Cd2HgMgS4 (Pmm2)

This crystal was derived from Cd2HgZnS4 (Pmm2; itself made from CdZnSe2 by substitution) by replacing Zn by Mg.

HSE06: hybrid DFT (our DFT code), gave the structure
r2SCAN: meta-GGA DFT (our DFT code), relaxed for itself
r2SCAN+SOC: meta-GGA DFT (our DFT code), relaxed for itself

Computing times, on virtual CPUs of a shared Intel Xeon server
Method | k-points | One run
HSE06 (our DFT code) | 4×2×3 | 2.6 min on 1 CPU
r2SCAN (our DFT code) | 6×3×4 | 2 min on 1 CPU
r2SCAN+SOC (our DFT code) | 6×3×4 | 2 min on 2 CPUs
r2SCAN0+SOC (our DFT code) | 4×2×3 | 3.8 min on 8 CPUs
One run is the wall time to compute the 8-atom cell from scratch, at fixed geometry with those k-points, plus any analysis of its bands, orbitals and charges, which differs between methods. Semilocal runs correct the energies, forces and stresses of HSE06 (our DFT code) and r2SCAN0+SOC (our DFT code) for a coarse k-mesh, and a single run's time leaves them out.

The formation energy's elemental references include the S8 molecule. The HSE06 k-mesh is coarse, which can put its gap about 0.05 eV off.

The crystal is orthorhombic (Pmm2). Its primitive cell in fractional coordinates:
a, b, c = 4.134, 8.238, 5.838 Å; α, β, γ = 90°, 90°, 90°
S 0.5 0.7593 0.2548
S 0 0 0.733
S 0.5 0.2407 0.2548
S 0 0.5 0.7563
Mg 0.5 0 0.5034
Cd 0 0.7552 0.0004
Cd 0 0.2448 0.0004
Hg 0.5 0.5 0.4969

Property | Method and value
Band gap (eV) | HSE06 gives 1.97, r2SCAN gives 1.40, r2SCAN+SOC gives 1.41
Formation energy (eV/atom) | HSE06 gives −0.846, r2SCAN gives −0.883, r2SCAN+SOC gives −0.888
Volume per atom (Å³) | HSE06 gives 24.86, r2SCAN gives 24.81, r2SCAN+SOC gives 24.73
Harmonic-mean electron mass (m_e) | r2SCAN gives 0.173
Harmonic-mean hole mass (m_e) | r2SCAN gives 0.71

In HSE06 the gap is nearly direct. r2SCAN0 typically makes a semiconductor's gap 0.7 eV too wide. The hybrid r2SCAN0+SOC in our DFT code disagrees on the band gap, giving 2.90 eV. mBEEF in the program VASP has no result, as its relaxation didn't settle in 14 steps.

At 0 K, HSE06 finds no imaginary vibration at the zone centre.